Relaxed structures: In2Te

Films of In2Te were cut with (001), (010), (100) or (110) faces. Each has the bulk's composition, and bare surfaces. The in-plane lattice was held at the bulk's, and all atoms relaxed.

In2Te (C2/m), relaxed in PBEsol:
{"group": "C2/m", "cell": {"a": 12.94, "b": 4.348, "c": 6.279, "beta": 90.86}, "sites": [["In", "4i", 0.0111, 0, 0.7485], ["In", "4i", 0.1579, 0.5, 0.2423], ["Te", "4i", 0.174, 0.5, 0.7458]]}

The (001) surface of In2Te (C2/m), 12.6 Å film, relaxed in PBEsol:
12
Lattice="6.8271 -0.0015 0 -1.3844 4.123 0 0 0 22.4821" pbc="T T F"
Te 4.374 1.469 6.184
In 1.575 2.823 6.558
In 0.107 0.036 6.83
In 4.395 1.476 9.291
Te 1.608 2.834 9.592
In 0.315 0.106 9.809
In 0.1 0.034 12.674
Te 4.25 1.427 12.89
In 1.464 2.785 13.191
In 0.309 0.104 15.652
In 4.283 1.438 15.924
Te 1.484 2.792 16.298

The (010) surface of In2Te (C2/m), 10.9 Å film, relaxed in PBEsol:
30
Lattice="6.2828 0.0224 0 -0.2553 12.9406 0 0 0 21.6901" pbc="T T F"
Te 4.74 2.167 6.395
Te 1.287 10.795 6.395
In 1.616 2.061 6.69
In 1.452 6.474 6.651
In 4.576 6.489 6.651
In 4.412 10.902 6.69
In 4.738 4.219 8.536
In 1.289 8.744 8.536
In 4.71 0.25 8.593
In 1.317 12.713 8.593
Te 1.542 4.3 8.687
Te 4.485 8.663 8.687
In 1.482 1.992 10.845
Te 4.632 2.256 10.845
In 1.451 6.488 10.845
In 4.576 6.475 10.845
Te 1.395 10.707 10.845
In 4.546 10.971 10.845
Te 1.542 4.3 13.003
Te 4.485 8.663 13.003
In 4.71 0.25 13.097
In 1.317 12.713 13.097
In 4.738 4.219 13.154
In 1.289 8.744 13.154
In 1.616 2.061 15
In 1.452 6.474 15.039
In 4.576 6.489 15.039
In 4.412 10.902 15
Te 4.74 2.167 15.295
Te 1.287 10.795 15.295

The (100) surface of In2Te (C2/m), 12.9 Å film, relaxed in PBEsol:
12
Lattice="4.3492 0 0 0 6.2828 0 0 0 23.9578" pbc="T T F"
Te 0 4.799 6.363
In 0 1.556 6.968
In 2.175 4.807 8.319
In 2.175 1.764 9.098
In 0 4.953 10.573
Te 0 1.804 11.086
Te 2.175 4.931 12.872
In 2.175 1.782 13.385
In 0 4.971 14.86
In 0 1.928 15.639
In 2.175 5.178 16.99
Te 2.175 1.936 17.595

The (110) surface of In2Te (C2/m), 12.4 Å film, relaxed in PBEsol:
18
Lattice="6.2828 0.0212 0 -0.1276 6.8259 0 0 0 24.0497" pbc="T T F"
Te 1.476 5.358 6.4
In 4.612 5.63 6.685
In 1.515 1.097 7.815
In 4.632 1.477 8.134
In 1.492 3.999 9.008
Te 4.655 4.159 9.333
Te 1.565 6.741 10.624
In 4.901 0.15 10.757
In 1.593 2.657 11.817
In 4.709 2.9 12.232
In 1.4 5.408 13.293
Te 4.609 5.642 13.426
Te 1.646 1.399 14.717
In 4.81 1.558 15.041
In 1.669 4.081 15.916
In 4.786 4.461 16.235
In 1.562 6.754 17.365
Te 4.826 0.199 17.65
